Relaxed structures: LiNb2O5

A uniaxial stress strained LiNb2O5 along [010]. Positive strain is tensile. The atoms and the rest of the lattice relaxed, so that the only stress is the imposed one.

LiNb2O5 (Cmmm), unstable to distortion according to a learned potential, relaxed in PBEsol (our DFT code):
{"group": "Cmmm", "cell": {"a": 4.042, "b": 12.219, "c": 3.895}, "sites": [["Li", "2d", 0, 0, 0.5], ["Nb", "4i", 0, 0.3418, 0], ["O", "2b", 0, 0.5, 0], ["O", "4i", 0, 0.1643, 0], ["O", "4j", 0, 0.3459, 0.5]]}

LiNb2O5 (Cmmm), unstable to distortion according to a learned potential, relaxed in optB88-vdW (SIESTA):
{"group": "Cmmm", "cell": {"a": 4.076, "b": 12.349, "c": 3.927}, "sites": [["Li", "2d", 0, 0, 0.5], ["Nb", "4i", 0, 0.3419, 0], ["O", "2b", 0, 0.5, 0], ["O", "4i", 0, 0.1641, 0], ["O", "4j", 0, 0.3452, 0.5]]}

LiNb2O5 (Cmmm), +0.75% uniaxial strain along [010], relaxed in r2SCAN (our DFT code):
{"group": "Cmmm", "cell": {"a": 4.045, "b": 12.377, "c": 3.9}, "sites": [["Li", "2d", 0, 0, 0.5], ["Nb", "4i", 0, 0.3428, 0], ["O", "2b", 0, 0.5, 0], ["O", "4i", 0, 0.1656, 0], ["O", "4j", 0, 0.3468, 0.5]]}

LiNb2O5 (Cmmm), +0.75% uniaxial strain along [010], relaxed in PBEsol (our DFT code):
{"group": "Cmmm", "cell": {"a": 4.035, "b": 12.307, "c": 3.894}, "sites": [["Li", "2d", 0, 0, 0.5], ["Nb", "4i", 0, 0.3422, 0], ["O", "2b", 0, 0.5, 0], ["O", "4i", 0, 0.1652, 0], ["O", "4j", 0, 0.3463, 0.5]]}

LiNb2O5 (Cmmm), +0.75% uniaxial strain along [010], relaxed in optB88-vdW (SIESTA):
{"group": "Cmmm", "cell": {"a": 4.068, "b": 12.445, "c": 3.927}, "sites": [["Li", "2d", 0, 0, 0.5], ["Nb", "4i", 0, 0.3425, 0], ["O", "2b", 0, 0.5, 0], ["O", "4i", 0, 0.1651, 0], ["O", "4j", 0, 0.3458, 0.5]]}

LiNb2O5 (Cmmm), +1.5% uniaxial strain along [010], relaxed in r2SCAN (our DFT code):
{"group": "Cmmm", "cell": {"a": 4.037, "b": 12.469, "c": 3.9}, "sites": [["Li", "2d", 0, 0, 0.5], ["Nb", "4i", 0, 0.3433, 0], ["O", "2b", 0, 0.5, 0], ["O", "4i", 0, 0.1666, 0], ["O", "4j", 0, 0.3473, 0.5]]}

LiNb2O5 (Cmmm), +1.5% uniaxial strain along [010], relaxed in PBEsol (our DFT code):
{"group": "Cmmm", "cell": {"a": 4.027, "b": 12.399, "c": 3.894}, "sites": [["Li", "2d", 0, 0, 0.5], ["Nb", "4i", 0, 0.3427, 0], ["O", "2b", 0, 0.5, 0], ["O", "4i", 0, 0.1661, 0], ["O", "4j", 0, 0.3468, 0.5]]}

LiNb2O5 (Cmmm), +1.5% uniaxial strain along [010], relaxed in optB88-vdW (SIESTA):
{"group": "Cmmm", "cell": {"a": 4.06, "b": 12.538, "c": 3.926}, "sites": [["Li", "2d", 0, 0, 0.5], ["Nb", "4i", 0, 0.3429, 0], ["O", "2b", 0, 0.5, 0], ["O", "4i", 0, 0.166, 0], ["O", "4j", 0, 0.3463, 0.5]]}

LiNb2O5 (Cmmm), +2.25% uniaxial strain along [010], relaxed in r2SCAN (our DFT code):
{"group": "Cmmm", "cell": {"a": 4.028, "b": 12.561, "c": 3.9}, "sites": [["Li", "2d", 0, 0, 0.5], ["Nb", "4i", 0, 0.3438, 0], ["O", "2b", 0, 0.5, 0], ["O", "4i", 0, 0.1675, 0], ["O", "4j", 0, 0.3479, 0.5]]}

LiNb2O5 (Cmmm), +2.25% uniaxial strain along [010], relaxed in PBEsol (our DFT code):
{"group": "Cmmm", "cell": {"a": 4.019, "b": 12.491, "c": 3.893}, "sites": [["Li", "2d", 0, 0, 0.5], ["Nb", "4i", 0, 0.3432, 0], ["O", "2b", 0, 0.5, 0], ["O", "4i", 0, 0.1669, 0], ["O", "4j", 0, 0.3473, 0.5]]}

LiNb2O5 (Cmmm), +2.25% uniaxial strain along [010], relaxed in optB88-vdW (SIESTA):
{"group": "Cmmm", "cell": {"a": 4.051, "b": 12.631, "c": 3.927}, "sites": [["Li", "2d", 0, 0, 0.5], ["Nb", "4i", 0, 0.3435, 0], ["O", "2b", 0, 0.5, 0], ["O", "4i", 0, 0.1669, 0], ["O", "4j", 0, 0.3469, 0.5]]}

LiNb2O5 (Cmmm), +2.25% uniaxial strain along [010], other dimensions held, relaxed in r2SCAN (our DFT code):
{"group": "Cmmm", "cell": {"a": 4.053, "b": 12.561, "c": 3.901}, "sites": [["Li", "2d", 0, 0, 0.5], ["Nb", "4i", 0, 0.3436, 0], ["O", "2b", 0, 0.5, 0], ["O", "4i", 0, 0.1675, 0], ["O", "4j", 0, 0.3476, 0.5]]}

LiNb2O5 (Cmmm), +2.25% uniaxial strain along [010], other dimensions held, relaxed in PBEsol (our DFT code):
{"group": "P2/m", "cell": {"a": 4.042, "b": 3.895, "c": 6.564, "beta": 107.93}, "sites": [["Li", "1b", 0, 0.5, 0], ["Nb", "2m", 0.3429, 0, 0.686], ["O", "1d", 0.5, 0, 0], ["O", "2m", 0.167, 0, 0.3339], ["O", "2n", 0.347, 0.5, 0.6939]]}

LiNb2O5 (Cmmm), +2.25% uniaxial strain along [010], other dimensions held, relaxed in optB88-vdW (SIESTA):
{"group": "Cmmm", "cell": {"a": 4.077, "b": 12.631, "c": 3.927}, "sites": [["Li", "2d", 0, 0, 0.5], ["Nb", "4i", 0, 0.3433, 0], ["O", "2b", 0, 0.5, 0], ["O", "4i", 0, 0.1669, 0], ["O", "4j", 0, 0.3466, 0.5]]}
